Relaxed structures: Tb2O2Te

In Tb2O2Te, every Te atom was replaced by S or Se. Each began in the structure of Tb2O2Te, and the atoms and the lattice relaxed within its symmetry.

Tb2O2Te (I4/mmm), spin-polarized, relaxed in PBEsol (VASP):
{"group": "I4/mmm", "cell": {"a": 3.907, "c": 12.339}, "sites": [["O", "4d", 0, 0.5, 0.25], ["Tb", "4e", 0, 0, 0.3389], ["Te", "2a", 0, 0, 0]]}

Tb2O2Te (I4/mmm), spin-polarized, relaxed in r2SCAN (VASP):
{"group": "I4/mmm", "cell": {"a": 3.937, "c": 12.498}, "sites": [["O", "4d", 0, 0.5, 0.25], ["Tb", "4e", 0, 0, 0.3388], ["Te", "2a", 0, 0, 0]]}

Tb2O2S (I4/mmm), spin-polarized, unstable to distortion according to a learned potential, relaxed in r2SCAN (VASP):
{"group": "I4/mmm", "cell": {"a": 3.778, "c": 11.868}, "sites": [["O", "4d", 0, 0.5, 0.25], ["S", "2a", 0, 0, 0], ["Tb", "4e", 0, 0, 0.3491]]}

Tb2O2Se (I4/mmm), spin-polarized, unstable to distortion according to a learned potential, relaxed in PBEsol (VASP):
{"group": "I4/mmm", "cell": {"a": 3.791, "c": 11.962}, "sites": [["O", "4d", 0, 0.5, 0.25], ["Se", "2a", 0, 0, 0], ["Tb", "4e", 0, 0, 0.3466]]}

Tb2O2Se (I4/mmm), spin-polarized, unstable to distortion according to a learned potential, relaxed in r2SCAN (VASP):
{"group": "I4/mmm", "cell": {"a": 3.834, "c": 12.081}, "sites": [["O", "4d", 0, 0.5, 0.25], ["Se", "2a", 0, 0, 0], ["Tb", "4e", 0, 0, 0.3454]]}
